Relaxed structures: HfO2

Films of HfO2 with (100) faces were cut to different thicknesses. Each has the bulk's composition, and bare surfaces. The in-plane lattice was held at the bulk's, and all atoms relaxed.

The (100) surface of HfO2 (C2/m), 6.3 Å film, relaxed in r2SCAN (VASP):
12
Lattice="3.9496 0 0 0 6.9618 0 0 0 19.0126" pbc="T T F"
O 0 3.664 6.458
Hf 1.975 3.793 7.059
O 0 0.585 7.918
O 1.975 5.427 7.96
Hf 1.975 0.373 8.399
O 1.975 2.587 8.617
O 1.975 0.53 10.395
Hf 1.975 2.743 10.613
O 0 2.531 11.095
O 1.975 4.651 11.052
Hf 1.975 6.285 11.953
O 0 6.414 12.555

The (100) surface of HfO2 (C2/m), 6.3 Å film, relaxed in PBE (VASP):
12
Lattice="3.9798 0 0 0 7.0171 0 0 0 19.0126" pbc="T T F"
O 0 3.694 6.432
Hf 1.99 3.826 7.038
O 0 0.593 7.906
O 1.99 5.481 7.926
Hf 1.99 0.38 8.387
O 1.99 2.619 8.615
O 1.99 0.522 10.397
Hf 1.99 2.762 10.626
O 0 2.548 11.107
O 1.99 4.678 11.086
Hf 1.99 6.332 11.975
O 0 6.464 12.581

The (100) surface of HfO2 (C2/m), 12.6 Å film, relaxed in r2SCAN (VASP):
24
Lattice="3.9496 0 0 0 6.9618 0 0 0 25.3081" pbc="T T F"
O 0 3.644 6.551
Hf 1.975 3.775 7.148
O 0 0.623 7.84
O 1.975 5.433 7.998
Hf 1.975 0.396 8.331
O 1.975 2.589 8.727
O 1.975 0.452 10.306
Hf 1.975 2.621 10.753
O 1.975 4.538 11.179
O 0 2.444 11.282
Hf 1.975 6.273 11.979
O 0 6.564 12.545
O 1.975 1.591 12.763
Hf 0 1.882 13.329
O 1.975 5.712 14.026
O 0 3.618 14.129
Hf 0 5.534 14.555
O 0 0.742 15.003
O 0 5.566 16.581
Hf 0 0.798 16.977
O 0 2.722 17.31
O 1.975 0.571 17.468
Hf 0 4.38 18.16
O 1.975 4.511 18.757

The (100) surface of HfO2 (C2/m), 12.6 Å film, relaxed in PBE (VASP):
24
Lattice="3.9798 0 0 0 7.0171 0 0 0 25.3081" pbc="T T F"
O 0 3.667 6.498
Hf 1.99 3.802 7.099
O 0 0.626 7.814
O 1.99 5.483 7.931
Hf 1.99 0.398 8.299
O 1.99 2.618 8.699
O 1.99 0.451 10.287
Hf 1.99 2.643 10.739
O 1.99 4.574 11.161
O 0 2.47 11.275
Hf 1.99 6.317 11.973
O 0 6.608 12.542
O 1.99 1.612 12.766
Hf 0 1.903 13.335
O 1.99 5.75 14.033
O 0 3.646 14.147
Hf 0 5.577 14.569
O 0 0.753 15.021
O 0 5.602 16.609
Hf 0 0.805 17.009
O 0 2.737 17.378
O 1.99 0.577 17.494
Hf 0 4.418 18.209
O 1.99 4.554 18.81

The (100) surface of HfO2 (C2/m), 18.9 Å film, relaxed in r2SCAN (VASP):
36
Lattice="3.9496 0 0 0 6.9618 0 0 0 31.6036" pbc="T T F"
O 0 3.64 6.575
Hf 1.975 3.771 7.174
O 0 0.622 7.855
O 1.975 5.432 8.018
Hf 1.975 0.394 8.345
O 1.975 2.586 8.753
O 1.975 0.444 10.319
Hf 1.975 2.607 10.781
O 1.975 4.525 11.19
O 0 2.427 11.314
Hf 1.975 6.262 11.986
O 0 6.554 12.55
O 1.975 1.566 12.792
Hf 0 1.846 13.362
O 1.975 5.692 14.029
O 0 3.584 14.155
Hf 0 5.506 14.552
O 0 0.715 15.051
O 0 5.518 16.553
Hf 0 0.727 17.052
O 0 2.649 17.448
O 1.975 0.541 17.575
Hf 0 4.387 18.242
O 1.975 4.667 18.811
O 0 6.64 19.054
Hf 1.975 6.933 19.618
O 0 3.806 20.289
O 1.975 1.708 20.414
Hf 1.975 3.626 20.823
O 1.975 5.789 21.285
O 1.975 3.647 22.851
Hf 1.975 5.839 23.258
O 1.975 0.801 23.586
O 0 5.611 23.749
Hf 1.975 2.462 24.43
O 0 2.593 25.029

The (100) surface of HfO2 (C2/m), 18.9 Å film, relaxed in PBE (VASP):
36
Lattice="3.9798 0 0 0 7.0171 0 0 0 31.6036" pbc="T T F"
O 0 3.666 6.503
Hf 1.99 3.802 7.103
O 0 0.63 7.802
O 1.99 5.486 7.929
Hf 1.99 0.401 8.288
O 1.99 2.618 8.704
O 1.99 0.446 10.276
Hf 1.99 2.63 10.745
O 1.99 4.563 11.15
O 0 2.454 11.286
Hf 1.99 6.308 11.955
O 0 6.6 12.523
O 1.99 1.586 12.774
Hf 0 1.866 13.347
O 1.99 5.732 14.012
O 0 3.613 14.148
Hf 0 5.55 14.541
O 0 0.723 15.047
O 0 5.559 16.556
Hf 0 0.732 17.063
O 0 2.67 17.455
O 1.99 0.551 17.591
Hf 0 4.416 18.257
O 1.99 4.696 18.83
O 0 6.7 19.081
Hf 1.99 6.991 19.648
O 0 3.828 20.317
O 1.99 1.719 20.454
Hf 1.99 3.652 20.859
O 1.99 5.836 21.327
O 1.99 3.664 22.9
Hf 1.99 5.881 23.315
O 1.99 0.796 23.675
O 0 5.652 23.802
Hf 1.99 2.48 24.5
O 0 2.616 25.101
